Relaxed structures: Sn2Re2S7Se

Biaxial strain was applied to Sn2Re2S7Se in the (0001) plane. Positive strain is tensile. The atoms and the rest of the lattice relaxed, so that the only stress is the imposed one.

Sn2Re2S7Se (P3m1), -1% biaxial strain in the (0001) plane, relaxed in PBE+D3(BJ) (VASP):
{"group": "P3m1", "cell": {"a": 3.402, "c": 23.556}, "sites": [["Re", "1a", 0, 0, 0.6252], ["Re", "1c", "2/3", "1/3", 0.8766], ["S", "1a", 0, 0, 0.3082], ["S", "1a", 0, 0, 0.4477], ["S", "1a", 0, 0, 0.9356], ["S", "1c", "2/3", "1/3", 0.0535], ["S", "1c", "2/3", "1/3", 0.193], ["S", "1c", "2/3", "1/3", 0.5652], ["S", "1c", "2/3", "1/3", 0.6846], ["Se", "1a", 0, 0, 0.8093], ["Sn", "1a", 0, 0, 0.1235], ["Sn", "1c", "2/3", "1/3", 0.3777]]}

Sn2Re2S7Se (P3m1), +1% biaxial strain in the (0001) plane, relaxed in PBE+D3(BJ) (VASP):
{"group": "P3m1", "cell": {"a": 3.471, "c": 23.382}, "sites": [["Re", "1a", 0, 0, 0.625], ["Re", "1c", "2/3", "1/3", 0.8767], ["S", "1a", 0, 0, 0.308], ["S", "1a", 0, 0, 0.4475], ["S", "1a", 0, 0, 0.9351], ["S", "1c", "2/3", "1/3", 0.0537], ["S", "1c", "2/3", "1/3", 0.1932], ["S", "1c", "2/3", "1/3", 0.5655], ["S", "1c", "2/3", "1/3", 0.684], ["Se", "1a", 0, 0, 0.81], ["Sn", "1a", 0, 0, 0.1238], ["Sn", "1c", "2/3", "1/3", 0.3774]]}

Sn2Re2S7Se (P3m1), +2% biaxial strain in the (0001) plane, relaxed in PBE+D3(BJ) (VASP):
{"group": "P3m1", "cell": {"a": 3.505, "c": 23.285}, "sites": [["Re", "1a", 0, 0, 0.625], ["Re", "1c", "2/3", "1/3", 0.8767], ["S", "1a", 0, 0, 0.3078], ["S", "1a", 0, 0, 0.4474], ["S", "1a", 0, 0, 0.935], ["S", "1c", "2/3", "1/3", 0.0538], ["S", "1c", "2/3", "1/3", 0.1934], ["S", "1c", "2/3", "1/3", 0.5657], ["S", "1c", "2/3", "1/3", 0.6838], ["Se", "1a", 0, 0, 0.8103], ["Sn", "1a", 0, 0, 0.1238], ["Sn", "1c", "2/3", "1/3", 0.3773]]}

Sn2Re2S7Se (P3m1), +2% biaxial strain in the (0001) plane, other dimensions held, relaxed in PBE+D3(BJ) (VASP):
{"group": "P3m1", "cell": {"a": 3.505, "c": 23.473}, "sites": [["Re", "1a", 0, 0, 0.6251], ["Re", "1c", "2/3", "1/3", 0.8767], ["S", "1a", 0, 0, 0.3084], ["S", "1a", 0, 0, 0.447], ["S", "1a", 0, 0, 0.9345], ["S", "1c", "2/3", "1/3", 0.0541], ["S", "1c", "2/3", "1/3", 0.1927], ["S", "1c", "2/3", "1/3", 0.5662], ["S", "1c", "2/3", "1/3", 0.6835], ["Se", "1a", 0, 0, 0.8107], ["Sn", "1a", 0, 0, 0.1237], ["Sn", "1c", "2/3", "1/3", 0.3774]]}
